Relaxed structures: Ga4N2PAs

Superlattices of Ga4N2PAs and Al4N2PAs were built with (100) interfaces. Each has n planes of Ga and then n of Al, and n was varied. Indices refer to the conventional cell of the ordered crystal (Amm2). On the tetragonal axes of the simpler crystal in which P and As aren't told apart, (100) is of the type {100}. Each stands free: its atoms and lattice relaxed, so the two kinds of layer share one in-plane lattice. The two pure crystals are given unstrained, in the same structure.

Ga4N2PAs (Amm2), relaxed in r2SCAN (VASP):
{"group": "Amm2", "cell": {"a": 3.565, "b": 7.145, "c": 10.041}, "sites": [["As", "2a", 0, 0, 0.8745], ["Ga", "2b", 0.5, 0, 0.0266], ["Ga", "2b", 0.5, 0, 0.5204], ["Ga", "4d", 0, 0.2457, 0.2267], ["N", "4e", 0.5, 0.2497, 0.125], ["P", "2a", 0, 0, 0.375]]}

Ga4N2PAs (Amm2), relaxed in MS1 (VASP):
{"group": "Amm2", "cell": {"a": 3.582, "b": 7.174, "c": 10.017}, "sites": [["As", "2a", 0, 0, 0.8757], ["Ga", "2b", 0.5, 0, 0.0285], ["Ga", "2b", 0.5, 0, 0.5195], ["Ga", "4d", 0, 0.2474, 0.2261], ["N", "4e", 0.5, 0.2493, 0.6251], ["P", "2a", 0, 0, 0.3739]]}

Al2Ga2N2PAs (Amm2), 1 + 1 superlattice, relaxed in r2SCAN (VASP):
{"group": "Amm2", "cell": {"a": 3.509, "b": 7.165, "c": 9.917}, "sites": [["Al", "4d", 0, 0.2453, 0.2211], ["As", "2a", 0, 0, 0.8722], ["Ga", "2b", 0.5, 0, 0.0274], ["Ga", "2b", 0.5, 0, 0.5212], ["N", "4e", 0.5, 0.2494, 0.1318], ["P", "2a", 0, 0, 0.3735]]}

Al2Ga2N2PAs (Amm2), 1 + 1 superlattice, relaxed in PBEsol (VASP):
{"group": "Amm2", "cell": {"a": 3.486, "b": 7.167, "c": 9.958}, "sites": [["Al", "4d", 0, 0.2437, 0.2203], ["As", "2a", 0, 0, 0.871], ["Ga", "2b", 0.5, 0, 0.03], ["Ga", "2b", 0.5, 0, 0.5226], ["N", "4e", 0.5, 0.249, 0.1308], ["P", "2a", 0, 0, 0.3742]]}

Al2Ga2N2PAs (Amm2), 1 + 1 superlattice, relaxed in MS1 (VASP):
{"group": "Amm2", "cell": {"a": 3.496, "b": 7.237, "c": 9.939}, "sites": [["Al", "4d", 0, 0.2458, 0.2208], ["As", "2a", 0, 0, 0.8727], ["Ga", "2b", 0.5, 0, 0.0312], ["Ga", "2b", 0.5, 0, 0.5197], ["N", "4e", 0.5, 0.2489, 0.6315], ["P", "2a", 0, 0, 0.3717]]}

Al2Ga2N2PAs (Cm), 2 + 2 superlattice, relaxed in r2SCAN (VASP):
{"group": "Cm", "cell": {"a": 9.956, "b": 7.089, "c": 7.064, "beta": 90.05}, "sites": [["Al", "2a", 0.0292, 0.5, 0.2465], ["Al", "2a", 0.0357, 0, 0.247], ["Al", "4b", 0.2206, 0.2455, 0.998], ["As", "2a", 0.3716, 0.5, 0.0072], ["As", "2a", 0.377, 0.5, 0.4943], ["Ga", "2a", 0.0177, 0.5, 0.7529], ["Ga", "2a", 0.0238, 0, 0.7541], ["Ga", "4b", 0.2275, 0.2455, 0.5033], ["N", "4b", 0.1225, 0.2495, 0.2427], ["N", "4b", 0.1269, 0.2498, 0.7551], ["P", "2a", 0.3725, 0, 0.0049], ["P", "2a", 0.3774, 0, 0.4948]]}

Al2Ga2N2PAs (Cm), 2 + 2 superlattice, relaxed in PBEsol (VASP):
{"group": "Cm", "cell": {"a": 9.985, "b": 7.091, "c": 7.017, "beta": 90.06}, "sites": [["Al", "2a", 0.0308, 0.5, 0.2467], ["Al", "2a", 0.0385, 0, 0.2483], ["Al", "4b", 0.2197, 0.2442, 0.9975], ["As", "2a", 0.3705, 0.5, 0.0096], ["As", "2a", 0.3754, 0.5, 0.4945], ["Ga", "2a", 0.0186, 0.5, 0.752], ["Ga", "2a", 0.0253, 0, 0.7548], ["Ga", "4b", 0.2265, 0.2443, 0.5028], ["N", "4b", 0.123, 0.2495, 0.244], ["N", "4b", 0.1262, 0.2495, 0.7534], ["P", "2a", 0.3731, 0, 0.0048], ["P", "2a", 0.3771, 0, 0.4939]]}

Al2Ga2N2PAs (Cm), 2 + 2 superlattice, relaxed in MS1 (VASP):
{"group": "Cm", "cell": {"a": 9.983, "b": 7.113, "c": 7.082, "beta": 90.04}, "sites": [["Al", "2a", 0.0299, 0.5, 0.2466], ["Al", "2a", 0.036, 0, 0.2464], ["Al", "4b", 0.2202, 0.244, 0.998], ["As", "2a", 0.3705, 0.5, 0.0067], ["As", "2a", 0.3757, 0.5, 0.4926], ["Ga", "2a", 0.0184, 0.5, 0.7529], ["Ga", "2a", 0.0212, 0, 0.7521], ["Ga", "4b", 0.2289, 0.244, 0.5056], ["N", "4b", 0.1223, 0.2487, 0.2426], ["N", "4b", 0.1267, 0.2482, 0.7549], ["P", "2a", 0.3733, 0, 0.0048], ["P", "2a", 0.3789, 0, 0.4955]]}

Al4N2PAs (Amm2), relaxed in r2SCAN (VASP):
{"group": "Amm2", "cell": {"a": 3.489, "b": 7.036, "c": 9.887}, "sites": [["Al", "2b", 0.5, 0, 0.0333], ["Al", "2b", 0.5, 0, 0.5267], ["Al", "4d", 0, 0.2449, 0.2209], ["As", "2a", 0, 0, 0.8735], ["N", "4e", 0.5, 0.2493, 0.1249], ["P", "2a", 0, 0, 0.375]]}

Al4N2PAs (Amm2), relaxed in PBEsol (VASP):
{"group": "Amm2", "cell": {"a": 3.451, "b": 7.05, "c": 9.968}, "sites": [["Al", "2b", 0.5, 0, 0.0368], ["Al", "2b", 0.5, 0, 0.5283], ["Al", "4d", 0, 0.2434, 0.2198], ["As", "2a", 0, 0, 0.8718], ["N", "4e", 0.5, 0.2495, 0.1245], ["P", "2a", 0, 0, 0.3746]]}

Al4N2PAs (Amm2), relaxed in MS1 (VASP):
{"group": "Amm2", "cell": {"a": 3.501, "b": 7.075, "c": 9.898}, "sites": [["Al", "2b", 0.5, 0, 0.0341], ["Al", "2b", 0.5, 0, 0.5269], ["Al", "4d", 0, 0.244, 0.2206], ["As", "2a", 0, 0, 0.8728], ["N", "4e", 0.5, 0.2491, 0.1249], ["P", "2a", 0, 0, 0.3753]]}
